Relaxed structures: BaAuGe

The amount of Rb in BaAuGe was varied, by putting it in place of one Ba atom in cells of 54, 24 and 12 atoms. In each cell the atoms and the lattice relaxed.

BaAuGe (P63/mmc), relaxed in r2SCAN (our DFT code):
{"group": "P6_3/mmc", "cell": {"a": 4.466, "c": 9.792}, "sites": [["Au", "2c", "1/3", "2/3", 0.25], ["Ba", "2a", 0, 0, 0], ["Ge", "2d", "1/3", "2/3", 0.75]]}

BaAuGe (P63/mmc), relaxed in PBEsol (our DFT code):
{"group": "P6_3/mmc", "cell": {"a": 4.43, "c": 9.601}, "sites": [["Au", "2c", "1/3", "2/3", 0.25], ["Ba", "2a", 0, 0, 0], ["Ge", "2d", "1/3", "2/3", 0.75]]}

BaAuGe (P63/mmc), relaxed in r2SCAN+SOC (our DFT code):
{"group": "P6_3/mmc", "cell": {"a": 4.444, "c": 9.834}, "sites": [["Au", "2c", "1/3", "2/3", 0.25], ["Ba", "2a", 0, 0, 0], ["Ge", "2d", "1/3", "2/3", 0.75]]}

BaAuGe (P63/mmc), relaxed in TM (VASP):
{"group": "P6_3/mmc", "cell": {"a": 4.449, "c": 9.56}, "sites": [["Au", "2c", "1/3", "2/3", 0.25], ["Ba", "2a", 0, 0, 0], ["Ge", "2d", "1/3", "2/3", 0.75]]}

BaAuGe (P63/mmc), relaxed in HSE06 (our DFT code):
{"group": "P6_3/mmc", "cell": {"a": 4.456, "c": 9.92}, "sites": [["Au", "2c", "1/3", "2/3", 0.25], ["Ba", "2a", 0, 0, 0], ["Ge", "2d", "1/3", "2/3", 0.75]]}

BaAuGe (P63/mmc), relaxed in HISS (our DFT code):
{"group": "P6_3/mmc", "cell": {"a": 4.442, "c": 9.937}, "sites": [["Au", "2c", "1/3", "2/3", 0.25], ["Ba", "2a", 0, 0, 0], ["Ge", "2d", "1/3", "2/3", 0.75]]}

Rb substituting for Ba in BaAuGe (P63/mmc), 5.56% Rb, relaxed in r2SCAN (our DFT code):
{"group": "R-3m", "cell": {"a": 13.367, "c": 29.579}, "sites": [["Au", "18h", 0.1106, 0.2212, 0.9155], ["Au", "18h", 0.1108, 0.5554, 0.9171], ["Au", "18h", 0.111, 0.222, 0.5833], ["Ba", "3b", 0, 0, 0.5], ["Ba", "6c", 0, 0, 0.1682], ["Ba", "6c", 0, 0, 0.3335], ["Ba", "18f", 0, 0.331, 0], ["Ba", "18g", 0, 0.3337, 0.5], ["Ge", "18h", 0.1105, 0.5552, 0.7534], ["Ge", "18h", 0.1109, 0.5555, 0.4153], ["Ge", "18h", 0.1111, 0.2222, 0.4163], ["Rb", "3a", 0, 0, 0]]}

Rb substituting for Ba in BaAuGe (P63/mmc), 5.56% Rb, relaxed in PBEsol (our DFT code):
{"group": "R-3m", "cell": {"a": 13.263, "c": 29.0}, "sites": [["Au", "18h", 0.1107, 0.5553, 0.9172], ["Au", "18h", 0.1109, 0.2217, 0.9152], ["Au", "18h", 0.111, 0.5555, 0.2501], ["Ba", "3b", 0, 0, 0.5], ["Ba", "6c", 0, 0, 0.1683], ["Ba", "6c", 0, 0, 0.3337], ["Ba", "18f", 0, 0.3311, 0], ["Ba", "18g", 0, 0.3337, 0.5], ["Ge", "18h", 0.1109, 0.5554, 0.7535], ["Ge", "18h", 0.1111, 0.2222, 0.4165], ["Ge", "18h", 0.1111, 0.2222, 0.7485], ["Rb", "3a", 0, 0, 0]]}

Rb substituting for Ba in BaAuGe (P63/mmc), 5.56% Rb, relaxed in r2SCAN+SOC (our DFT code):
{"group": "R-3m", "cell": {"a": 13.304, "c": 29.684}, "sites": [["Au", "18h", 0.1108, 0.2215, 0.9154], ["Au", "18h", 0.1108, 0.5554, 0.9173], ["Au", "18h", 0.1111, 0.2221, 0.5833], ["Ba", "3b", 0, 0, 0.5], ["Ba", "6c", 0, 0, 0.1679], ["Ba", "6c", 0, 0, 0.3334], ["Ba", "18f", 0, 0.3309, 0], ["Ba", "18g", 0, 0.3337, 0.5], ["Ge", "18h", 0.1106, 0.5553, 0.7528], ["Ge", "18h", 0.111, 0.5555, 0.4158], ["Ge", "18h", 0.1111, 0.2222, 0.4163], ["Rb", "3a", 0, 0, 0]]}

Rb substituting for Ba in BaAuGe (P63/mmc), 5.56% Rb, relaxed in HSE06 (our DFT code):
{"group": "R-3m", "cell": {"a": 13.347, "c": 29.956}, "sites": [["Au", "18h", 0.1103, 0.2206, 0.9158], ["Au", "18h", 0.1108, 0.5554, 0.917], ["Au", "18h", 0.1108, 0.2217, 0.5832], ["Ba", "3b", 0, 0, 0.5], ["Ba", "6c", 0, 0, 0.1688], ["Ba", "6c", 0, 0, 0.3333], ["Ba", "18f", 0, 0.3311, 0], ["Ba", "18g", 0, 0.3337, 0.5], ["Ge", "18h", 0.1099, 0.555, 0.7546], ["Ge", "18h", 0.1105, 0.5553, 0.4149], ["Ge", "18h", 0.111, 0.222, 0.4158], ["Rb", "3a", 0, 0, 0]]}

Rb substituting for Ba in BaAuGe (P63/mmc), 5.56% Rb, relaxed in HISS (our DFT code):
{"group": "R-3m", "cell": {"a": 13.306, "c": 29.991}, "sites": [["Au", "18h", 0.1102, 0.2205, 0.9157], ["Au", "18h", 0.1107, 0.2215, 0.5832], ["Au", "18h", 0.1109, 0.5555, 0.9171], ["Ba", "3b", 0, 0, 0.5], ["Ba", "6c", 0, 0, 0.1686], ["Ba", "6c", 0, 0, 0.3332], ["Ba", "18f", 0, 0.331, 0], ["Ba", "18g", 0, 0.3338, 0.5], ["Ge", "18h", 0.1098, 0.5549, 0.7541], ["Ge", "18h", 0.1105, 0.5552, 0.4153], ["Ge", "18h", 0.111, 0.2221, 0.416], ["Rb", "3a", 0, 0, 0]]}

Rb substituting for Ba in BaAuGe (P63/mmc), 12.5% Rb, relaxed in r2SCAN (our DFT code):
{"group": "P-3m1", "cell": {"a": 8.883, "c": 9.965}, "sites": [["Au", "2d", "1/3", "2/3", 0.7556], ["Au", "6i", 0.1672, 0.3344, 0.2544], ["Ba", "1b", 0, 0, 0.5], ["Ba", "3e", 0, 0.5, 0], ["Ba", "3f", 0, 0.5, 0.5], ["Ge", "2d", "1/3", "2/3", 0.2314], ["Ge", "6i", 0.1673, 0.3345, 0.7386], ["Rb", "1a", 0, 0, 0]]}

Rb substituting for Ba in BaAuGe (P63/mmc), 12.5% Rb, relaxed in PBEsol (our DFT code):
{"group": "P-3m1", "cell": {"a": 8.815, "c": 9.786}, "sites": [["Au", "2d", "1/3", "2/3", 0.7557], ["Au", "6i", 0.1673, 0.3347, 0.255], ["Ba", "1b", 0, 0, 0.5], ["Ba", "3e", 0, 0.5, 0], ["Ba", "3f", 0, 0.5, 0.5], ["Ge", "2d", "1/3", "2/3", 0.2309], ["Ge", "6i", 0.1672, 0.3344, 0.7382], ["Rb", "1a", 0, 0, 0]]}

Rb substituting for Ba in BaAuGe (P63/mmc), 12.5% Rb, relaxed in r2SCAN+SOC (our DFT code):
{"group": "P-3m1", "cell": {"a": 8.848, "c": 9.982}, "sites": [["Au", "2d", "1/3", "2/3", 0.7554], ["Au", "6i", 0.1672, 0.3343, 0.2542], ["Ba", "1b", 0, 0, 0.5], ["Ba", "3e", 0, 0.5, 0], ["Ba", "3f", 0, 0.5, 0.5], ["Ge", "2d", "1/3", "2/3", 0.2328], ["Ge", "6i", 0.1672, 0.3344, 0.739], ["Rb", "1a", 0, 0, 0]]}

Rb substituting for Ba in BaAuGe (P63/mmc), 12.5% Rb, relaxed in HSE06 (our DFT code):
{"group": "P-3m1", "cell": {"a": 8.881, "c": 10.065}, "sites": [["Au", "2d", "1/3", "2/3", 0.7583], ["Au", "6i", 0.1672, 0.3345, 0.2549], ["Ba", "1b", 0, 0, 0.5], ["Ba", "3e", 0, 0.5, 0], ["Ba", "3f", 0, 0.5, 0.5], ["Ge", "2d", "1/3", "2/3", 0.2303], ["Ge", "6i", 0.1674, 0.3347, 0.737], ["Rb", "1a", 0, 0, 0]]}

Rb substituting for Ba in BaAuGe (P63/mmc), 12.5% Rb, relaxed in HISS (our DFT code):
{"group": "P-3m1", "cell": {"a": 8.852, "c": 10.08}, "sites": [["Au", "2d", "1/3", "2/3", 0.7578], ["Au", "6i", 0.1671, 0.3342, 0.2554], ["Ba", "1b", 0, 0, 0.5], ["Ba", "3e", 0, 0.5, 0], ["Ba", "3f", 0, 0.5, 0.5], ["Ge", "2d", "1/3", "2/3", 0.2309], ["Ge", "6i", 0.1674, 0.3349, 0.7379], ["Rb", "1a", 0, 0, 0]]}

Rb substituting for Ba in BaAuGe (P63/mmc), 25% Rb, relaxed in r2SCAN (our DFT code):
12
Lattice="4.4339 0 0 -2.2169 3.8398 0 0 0 20.2618" pbc="T T T"
Rb 0 0 0
Ge 2.217 1.28 2.788
Au 0 2.56 2.757
Ba 0 0 5.227
Au 2.217 1.28 7.681
Ge 0 2.56 7.667
Ba 0 0 10.131
Ge 2.217 1.28 12.594
Au 0 2.56 12.581
Ba 0 0 15.035
Au 2.217 1.28 17.505
Ge 0 2.56 17.473

Rb substituting for Ba in BaAuGe (P63/mmc), 25% Rb, relaxed in PBEsol (our DFT code):
12
Lattice="4.4008 0 0 -2.2004 3.8112 0 0 0 19.9139" pbc="T T T"
Rb 0 0 0
Au 0 2.541 2.719
Ge 2.2 1.27 2.764
Ba 0 0 5.139
Au 2.2 1.27 7.55
Ge 0 2.541 7.538
Ba 0 0 9.957
Ge 2.2 1.27 12.376
Au 0 2.541 12.364
Ba 0 0 14.775
Au 2.2 1.27 17.195
Ge 0 2.541 17.15

Rb substituting for Ba in BaAuGe (P63/mmc), 25% Rb, relaxed in r2SCAN+SOC (our DFT code):
12
Lattice="4.4144 0 0 -2.2072 3.8229 0 0 0 20.3287" pbc="T T T"
Rb 0 0 0
Ge 2.207 1.274 2.794
Au 0 2.549 2.768
Ba 0 0 5.246
Au 2.207 1.274 7.707
Ge 0 2.549 7.692
Ba 0 0 10.164
Ge 2.207 1.274 12.636
Au 0 2.549 12.622
Ba 0 0 15.082
Ge 0 2.549 17.535
Au 2.207 1.274 17.561

Rb substituting for Ba in BaAuGe (P63/mmc), 25% Rb, relaxed in HSE06 (our DFT code):
12
Lattice="4.4336 0 0 -2.2168 3.8396 0 0 0 20.4832" pbc="T T T"
Rb 0 0 0
Ge 2.217 1.28 2.835
Au 0 2.56 2.807
Ba 0 0 5.302
Au 2.217 1.28 7.778
Ge 0 2.56 7.751
Ba 0 0 10.242
Ge 2.217 1.28 12.733
Au 0 2.56 12.705
Ba 0 0 15.181
Ge 0 2.56 17.648
Au 2.217 1.28 17.676

Rb substituting for Ba in BaAuGe (P63/mmc), 25% Rb, relaxed in HISS (our DFT code):
12
Lattice="4.4164 0 0 -2.2082 3.8247 0 0 0 20.5348" pbc="T T T"
Rb 0 0 0
Ge 2.208 1.275 2.831
Au 0 2.55 2.815
Ba 0 0 5.31
Au 2.208 1.275 7.796
Ge 0 2.55 7.764
Ba 0 0 10.267
Au 0 2.55 12.739
Ge 2.208 1.275 12.77
Ba 0 0 15.224
Au 2.208 1.275 17.72
Ge 0 2.55 17.703
